Relaxed structures: VMnAl2

In VMnAl2, every V atom was replaced by Cr or Ta. Each began in the structure of VMnAl2, and the atoms and the lattice relaxed within its symmetry.

VMnAl2 (P4/mmm), spin-polarized, relaxed in LDA (VASP):
{"group": "P4/mmm", "cell": {"a": 2.696, "c": 7.102}, "sites": [["Al", "2h", 0.5, 0.5, 0.2671], ["Mn", "1b", 0, 0, 0.5], ["V", "1a", 0, 0, 0]]}

VMnAl2 (P4/mmm), spin-polarized, relaxed in HSE06 (our DFT code) (doubtful):
{"group": "P4/mmm", "cell": {"a": 2.702, "c": 7.924}, "sites": [["Al", "2h", 0.5, 0.5, 0.2459], ["Mn", "1b", 0, 0, 0.5], ["V", "1a", 0, 0, 0]]}

CrMnAl2 (P4/mmm), spin-polarized, relaxed in LDA (VASP):
{"group": "P4/mmm", "cell": {"a": 2.608, "c": 7.331}, "sites": [["Al", "2h", 0.5, 0.5, 0.2582], ["Cr", "1a", 0, 0, 0], ["Mn", "1b", 0, 0, 0.5]]}

CrMnAl2 (P4/mmm), spin-polarized, relaxed in HSE06 (our DFT code) (doubtful):
{"group": "P4/mmm", "cell": {"a": 2.849, "c": 7.558}, "sites": [["Al", "2h", 0.5, 0.5, 0.25], ["Cr", "1a", 0, 0, 0], ["Mn", "1b", 0, 0, 0.5]]}

CrMnAl2 (P4/mmm), spin-polarized, relaxed in HSEsol (our DFT code) (doubtful):
{"group": "P4/mmm", "cell": {"a": 2.827, "c": 7.427}, "sites": [["Al", "2h", 0.5, 0.5, 0.2507], ["Cr", "1a", 0, 0, 0], ["Mn", "1b", 0, 0, 0.5]]}

TaMnAl2 (P4/mmm), spin-polarized, relaxed in LDA (VASP):
{"group": "P4/mmm", "cell": {"a": 2.806, "c": 7.126}, "sites": [["Al", "2h", 0.5, 0.5, 0.2841], ["Mn", "1b", 0, 0, 0.5], ["Ta", "1a", 0, 0, 0]]}

TaMnAl2 (P4/mmm), spin-polarized, relaxed in r2SCAN (our DFT code) (doubtful):
{"group": "P4/mmm", "cell": {"a": 2.781, "c": 7.889}, "sites": [["Al", "2h", 0.5, 0.5, 0.2681], ["Mn", "1b", 0, 0, 0.5], ["Ta", "1a", 0, 0, 0]]}

TaMnAl2 (P4/mmm), spin-polarized, relaxed in HSE06 (our DFT code) (doubtful):
{"group": "P4/mmm", "cell": {"a": 2.803, "c": 8.062}, "sites": [["Al", "2h", 0.5, 0.5, 0.2593], ["Mn", "1b", 0, 0, 0.5], ["Ta", "1a", 0, 0, 0]]}

TaMnAl2 (P4/mmm), spin-polarized, relaxed in HSEsol (our DFT code) (doubtful):
{"group": "P4/mmm", "cell": {"a": 2.776, "c": 7.983}, "sites": [["Al", "2h", 0.5, 0.5, 0.2622], ["Mn", "1b", 0, 0, 0.5], ["Ta", "1a", 0, 0, 0]]}

TaMnAl2 (P4/mmm), held on the lattice of VMnAl2, spin-polarized, relaxed in PBEsol (our DFT code):
{"group": "P4/mmm", "cell": {"a": 2.689, "c": 7.383}, "sites": [["Al", "2h", 0.5, 0.5, 0.2795], ["Mn", "1b", 0, 0, 0.5], ["Ta", "1a", 0, 0, 0]]}

TaMnAl2 (P4/mmm), held on the lattice of VMnAl2, spin-polarized, relaxed in LDA (VASP):
{"group": "P4/mmm", "cell": {"a": 2.696, "c": 7.101}, "sites": [["Al", "2h", 0.5, 0.5, 0.2832], ["Mn", "1b", 0, 0, 0.5], ["Ta", "1a", 0, 0, 0]]}

TaMnAl2 (P4/mmm), held on the lattice of VMnAl2, spin-polarized, relaxed in r2SCAN (our DFT code) (doubtful):
{"group": "P4/mmm", "cell": {"a": 2.68, "c": 7.772}, "sites": [["Al", "2h", 0.5, 0.5, 0.2716], ["Mn", "1b", 0, 0, 0.5], ["Ta", "1a", 0, 0, 0]]}

TaMnAl2 (P4/mmm), held on the lattice of VMnAl2, spin-polarized, relaxed in HSE06 (our DFT code) (doubtful):
{"group": "P4/mmm", "cell": {"a": 2.702, "c": 7.923}, "sites": [["Al", "2h", 0.5, 0.5, 0.2651], ["Mn", "1b", 0, 0, 0.5], ["Ta", "1a", 0, 0, 0]]}

TaMnAl2 (P4/mmm), held on the lattice of VMnAl2, spin-polarized, relaxed in HSEsol (our DFT code) (doubtful):
{"group": "P4/mmm", "cell": {"a": 2.678, "c": 7.846}, "sites": [["Al", "2h", 0.5, 0.5, 0.2666], ["Mn", "1b", 0, 0, 0.5], ["Ta", "1a", 0, 0, 0]]}
